Crystal record: AgCuBr6 (R-3)

This crystal was built from AgCuF6 (R-3) by replacing F by Br.

Method
r2SCAN: meta-GGA DFT (our DFT code), gave the structure
HSE06: hybrid DFT (our DFT code), relaxed for itself
PBEsol: plane-wave DFT (our DFT code), relaxed for itself
SevenNet-l3i5: machine-learned potential, relaxed for itself

Computing times, on virtual CPUs of a shared AMD EPYC server
Method | k-points | One run
r2SCAN (our DFT code) | 7×7×7 | 66 s on 1 CPU
r2SCAN (VASP) | 7×7×7 | not given
PBEsol (our DFT code) | 7×7×7 | 46 s on 1 CPU
rSCAN (GPAW) | 7×7×7 | not given
TASK (VASP) | 7×7×7 | not given
HSE06 (our DFT code) | 7×7×7 | 64 s on 8 CPUs
HISS (our DFT code) | 7×7×7 | 62 s on 8 CPUs
SevenNet-l3i5 | n/a | under 1 s on 1 CPU
PBEsol+DMFT (w2dynamics) | 6×6×6 | not given
One run is the wall time to compute the 8-atom cell from scratch, at fixed geometry with those k-points, plus any analysis of its bands, orbitals and charges, which differs between methods. DMFT's k-points and times are for primitive cells, which can have fewer atoms, and one run covers its bands and all the iterations of its loop.

A machine-learned potential finds that this structure, once disturbed, distorts and gains at least 129 meV per atom. The formation energy's elemental references include the Br2 molecule. HSE06 tends to make a metal's bands too wide and its moments too large, so a GGA is often nearer to measurement. The density of states is a broadened average over interpolated bands, and can be 20% or more from the value at the Fermi level itself. A review of the runs doubts the band gap, density of states and formation energy from HSE06 (our DFT code) and HISS (our DFT code), as a missing or small moment may come from starting with too little spin, or none.

Structure
The crystal is trigonal, R-3 (No. 148, hexagonal axes), with a = 6.649 Å, c = 16.924 Å. Its sites are Br 18f (0.0122, 0.3625, 0.2473); Cu 3b (0, 0, 1/2); Ag 3a (0, 0, 0).

Properties
Method | Formation energy (eV/atom) | Volume per atom (Å³) | Density of states at E_F (states/eV per atom) | Highest phonon at Γ (cm⁻¹)
r2SCAN | −0.255 | 26.99 | 1.01 | 195
HSE06 | −0.008 | 27.91 | 0.56 | 196
PBEsol | −0.226 | 25.78 | 0.97 | 203
SevenNet-l3i5 | −0.163 | 28.47 | n/a | 191

It has no band gap in r2SCAN, and the states at the Fermi level are mainly Br p. It has none in HSE06 or HISS either. Local-orbital LDA in the program CP2K disagrees on the formation energy, giving −0.462 eV/atom. Dynamical mean-field theory (PBEsol+DMFT in w2dynamics; U = 9.4 eV and J = 0.98 eV on Cu d; a static U of 3 eV on Br p) describes the paramagnet at 600 K. Such results depend on U and J, and some true Mott insulators stay metals. The paramagnet is a Fermi liquid. It has a mass enhancement of 1.0 and no large unscreened d moment.

Stability
At 0 K, r2SCAN finds no imaginary vibration at the zone centre, though PBEsol finds almost no stiffness against one strain.